Monoclinic CaBi2S2O2 from first principles

This crystal was modelled from CaBi2O4 (C2/m) by replacing 50% of the O by S in an ordered pattern.

Method
Our DFT code relaxed the cell in r2SCAN, with our DFT code's soft PAW datasets, plane waves to 500 eV, Gaussian smearing of 0.02 eV. That geometry also served for the hybrid HSE06 (our DFT code). A copy was also relaxed with PBEsol (our DFT code).

Computing times, on virtual CPUs of a shared AMD EPYC server
Method | k-points | One run
r2SCAN (our DFT code) | 8×8×4 | 1.7 min on 1 CPU
PBEsol (our DFT code) | 8×8×4 | 85 s on 1 CPU
r2SCAN+D4 (our DFT code) | 8×8×4 | 65 s on 1 CPU
TASK (VASP) | 8×8×4 | not given
DD-r2SCANH (VASP) | 4×4×2 | not given
HSE06 (our DFT code) | 4×4×2 | 63 s on 1 CPU
One run is the wall time to compute the 7-atom cell from scratch, at fixed geometry with those k-points, plus any analysis of its bands, orbitals and charges, which differs between methods. One run of DD-r2SCANH (VASP) leaves out the run for its permittivity.

Spin-orbit coupling is left out of the properties listed below, though the crystal holds Bi. The formation energy's elemental references include the S8 molecule.

Structure
data_CaBi2S2O2
_symmetry_space_group_name_H-M 'Cm'
_symmetry_Int_Tables_number 8
_cell_length_a 12.472
_cell_length_b 3.739
_cell_length_c 7.698
_cell_angle_alpha 90
_cell_angle_beta 110.23
_cell_angle_gamma 90
loop_
_atom_site_label
_atom_site_fract_x
_atom_site_fract_y
_atom_site_fract_z
S1 0.1433 0 0.3331
O1 0.8298 0 0.711
S2 0.385 0 0.0754
O2 0.6303 0 0.9591
Ca1 0.0117 0 0.9495
Bi1 0.2408 0 0.7444
Bi2 0.759 0 0.2276

Ca has 3 O at 2.37 and 3 S at 2.83 to 2.84 Å.

Stability
At 0 K, r2SCAN finds no imaginary vibration at the zone centre.

Properties
Band gap (eV): r2SCAN gives 1.24, HSE06 gives 1.69, PBEsol gives 0.89
Formation energy (eV/atom): r2SCAN gives −1.314, PBEsol gives −1.232
Volume per atom (Å³): r2SCAN gives 24.06, PBEsol gives 22.76
Mean static permittivity: r2SCAN gives 21.8
Bulk modulus (GPa): PBEsol gives 25
Harmonic-mean electron mass (m_e): r2SCAN gives 0.581, PBEsol gives 0.500

In r2SCAN the valence edge is mainly S p. TASK in the program VASP disagrees on the harmonic-mean electron mass, giving 0.745 m_e.